Trigonal Mg3Zn3Se5Te from first principles

This crystal was derived from Cd3Hg3Se5Te (P3m1; itself made from CdSe by substitution) by replacing Cd by Mg, then replacing Hg by Zn.

Method
The geometry is from PBEsol (VASP, 450 eV cutoff) under symmetry constraints. Values from the hybrid HSE06 (VASP) and the machine-learned potential PET-OMat-S+D3(BJ) follow a separate relaxation.

Computing times, on virtual CPUs of a shared Intel Xeon server
Method | k-points | One run
PBEsol (VASP) | 6×6×1 | 89 s on 1 CPU
r2SCAN (VASP) | 6×6×1 | 5.1 min on 1 CPU
HSE06 (VASP) | 4×4×1 | 1.9 min on 12 CPUs
PET-OMat-S+D3(BJ) | n/a | under 1 s on 1 CPU
One run is the wall time to compute the 12-atom cell from scratch, at fixed geometry with those k-points, plus any analysis of its bands, orbitals and charges, which differs between methods. Semilocal runs correct the energies, forces and stresses of HSE06 (VASP) for a coarse k-mesh, and a single run's time leaves them out.

Spin-orbit coupling is left out of the properties listed below, though the crystal holds Te. The HSE06 k-mesh is coarse, which can put its gap about 0.1 eV off.

Properties
Band gap (eV): PBEsol gives 0.72, HSE06 gives 1.69
Formation energy (eV/atom): PBEsol gives −0.870, HSE06 gives −1.081, PET-OMat-S+D3(BJ) gives −0.873
Volume per atom (Å³): PBEsol gives 25.23, HSE06 gives 25.65, PET-OMat-S+D3(BJ) gives 25.23
Bulk modulus (GPa): PBEsol gives 53, PET-OMat-S+D3(BJ) gives 52
Harmonic-mean electron mass (m_e): PBEsol gives 0.131, HSE06 gives 0.171
Harmonic-mean hole mass (m_e): PBEsol gives 0.30, HSE06 gives 0.34

In PBEsol the gap is direct; the valence edge is mainly Te p; the conduction edge is mainly Zn s and Se s. The hybrid B1WC in the program VASP has no result, as it failed a test of convergence.

Stability
At 0 K, PBEsol finds a vibration that is very soft or unstable.

Structure
The crystal is trigonal (P3m1). Its primitive cell in extended XYZ format, in Å:
12
Lattice="4.1431 0 0 -2.0716 3.5881 0 0 0 20.3629" pbc="T T T"
Se 0 2.392 1.034
Se 2.072 1.196 4.222
Se 0 0 7.672
Se 0 2.392 10.851
Se 0 0 17.951
Mg 0 0 0.16
Mg 2.072 1.196 6.8
Mg 2.072 1.196 17.058
Te 2.072 1.196 14.27
Zn 0 2.392 3.479
Zn 0 0 10.121
Zn 0 2.392 13.287